Relaxed structures: SrSiO3

In SrSiO3, one Si atom in 8 was replaced by Rh or Re. All runs used one cell of 40 atoms, in which the atoms and the lattice relaxed.

Rh substituting for Si in SrSiO3 (Pm-3m), 1 in 8, spin-polarized, relaxed in r2SCAN:
{"group": "Pm-3m", "cell": {"a": 7.392}, "sites": [["O", "6e", 0, 0, 0.267], ["O", "6f", 0.2514, 0.5, 0.5], ["O", "12h", 0, 0.2528, 0.5], ["Rh", "1a", 0, 0, 0], ["Si", "1b", 0.5, 0.5, 0.5], ["Si", "3c", 0, 0.5, 0.5], ["Si", "3d", 0, 0, 0.5], ["Sr", "8g", 0.2519, 0.2519, 0.2519]]}

Rh substituting for Si in SrSiO3 (Pm-3m), 1 in 8, spin-polarized, relaxed in PBEsol:
{"group": "Pm-3m", "cell": {"a": 7.375}, "sites": [["O", "6e", 0, 0, 0.2658], ["O", "6f", 0.2512, 0.5, 0.5], ["O", "12h", 0, 0.2524, 0.5], ["Rh", "1a", 0, 0, 0], ["Si", "1b", 0.5, 0.5, 0.5], ["Si", "3c", 0, 0.5, 0.5], ["Si", "3d", 0, 0, 0.5], ["Sr", "8g", 0.2518, 0.2518, 0.2518]]}

Re substituting for Si in SrSiO3 (Pm-3m), 1 in 8, spin-polarized, relaxed in r2SCAN:
{"group": "Pm-3m", "cell": {"a": 7.409}, "sites": [["O", "6e", 0, 0, 0.2686], ["O", "6f", 0.2521, 0.5, 0.5], ["O", "12h", 0, 0.2534, 0.5], ["Re", "1a", 0, 0, 0], ["Si", "1b", 0.5, 0.5, 0.5], ["Si", "3c", 0, 0.5, 0.5], ["Si", "3d", 0, 0, 0.5], ["Sr", "8g", 0.2536, 0.2536, 0.2536]]}

Re substituting for Si in SrSiO3 (Pm-3m), 1 in 8, spin-polarized, relaxed in PBEsol:
{"group": "Pm-3m", "cell": {"a": 7.394}, "sites": [["O", "6e", 0, 0, 0.2678], ["O", "6f", 0.2519, 0.5, 0.5], ["O", "12h", 0, 0.2531, 0.5], ["Re", "1a", 0, 0, 0], ["Si", "1b", 0.5, 0.5, 0.5], ["Si", "3c", 0, 0.5, 0.5], ["Si", "3d", 0, 0, 0.5], ["Sr", "8g", 0.2534, 0.2534, 0.2534]]}
